Crystal record: HfTaNb2N4 (P3m1)

HfTaNb2N4 was derived from HfTaNb2N4 (P-6m2; itself made from NbN by substitution) by rearranging the Nb and Hf atoms into a pattern of space group P3m1.

PBE: plane-wave DFT, gave the structure
PET-OMat-S: machine-learned potential, relaxed for itself
r2SCAN: meta-GGA DFT, relaxed for itself

Computing times, on virtual CPUs of a shared Intel Xeon (Granite Rapids) server
Method | k-points | One run
PBE | 11×11×2 | 2.5 min on 1 CPU
r2SCAN | 11×11×2 | 90 s on 1 CPU
PET-OMat-S | n/a | under 1 s on 1 CPU
One run is the wall time to compute the 16-atom cell from scratch, at fixed geometry with those k-points, plus any analysis of its bands, orbitals and charges, which differs between methods.

The density of states is a broadened average over interpolated bands, and can be 20% or more from the value at the Fermi level itself. A review of the runs doubts the density of states, as the average over energy may be far from the value at the Fermi level itself, and can even change the other way.

data_HfTaNb2N4
_symmetry_space_group_name_H-M 'P3m1'
_symmetry_Int_Tables_number 156
_cell_length_a 3.018
_cell_length_b 3.018
_cell_length_c 22.262
_cell_angle_alpha 90
_cell_angle_beta 90
_cell_angle_gamma 120
loop_
_atom_site_label
_atom_site_fract_x
_atom_site_fract_y
_atom_site_fract_z
N1 0 0 0.0655
N2 0 0 0.5619
N3 0 0 0.4376
N4 0 0 0.9374
N5 0 0 0.3127
N6 0 0 0.8091
N7 0 0 0.1891
N8 0 0 0.6868
Nb1 0.6667 0.3333 0.1256
Nb2 0.6667 0.3333 0.6239
Nb3 0.6667 0.3333 0.3757
Hf1 0.6667 0.3333 0.8754
Hf2 0.3333 0.6667 0.9996
Nb4 0.3333 0.6667 0.4997
Ta1 0.3333 0.6667 0.2508
Ta2 0.3333 0.6667 0.7491

Property | Method and value
Formation energy (eV/atom) | PBE gives −1.204, PET-OMat-S gives −1.247, r2SCAN gives −1.409
Volume per atom (Å³) | PBE gives 10.97, PET-OMat-S gives 11.05, r2SCAN gives 10.86
Bulk modulus (GPa) | PET-OMat-S gives 314
Density of states within 0.4 eV of E_F (states/eV per atom) | PBE gives 0.26, r2SCAN gives 0.23

It has no band gap in PBE, and the states at the Fermi level are mainly Nb d and Hf d.

At 0 K, PET-OMat-S finds no imaginary vibration in a supercell of 64 atoms. In PBE another ordering, of space group P3m1, lies 7 meV/atom lower.